Relaxed structures: AlSi2O6

In AlSi2O6, every O atom was replaced by C, N, S or Se. Each began in the structure of AlSi2O6, and the atoms and the lattice relaxed within its symmetry.

AlSi2C6 (C222), held on the lattice of AlSi2O6, relaxed in PBEsol (VASP):
{"group": "C222", "cell": {"a": 5.097, "b": 9.193, "c": 5.797}, "sites": [["Al", "2c", 0, 0.5, 0.5], ["C", "4g", 0, 0.3486, 0], ["C", "8l", 0.0851, 0.0697, 0.6068], ["Si", "4k", 0.25, 0.25, 0.8446]]}
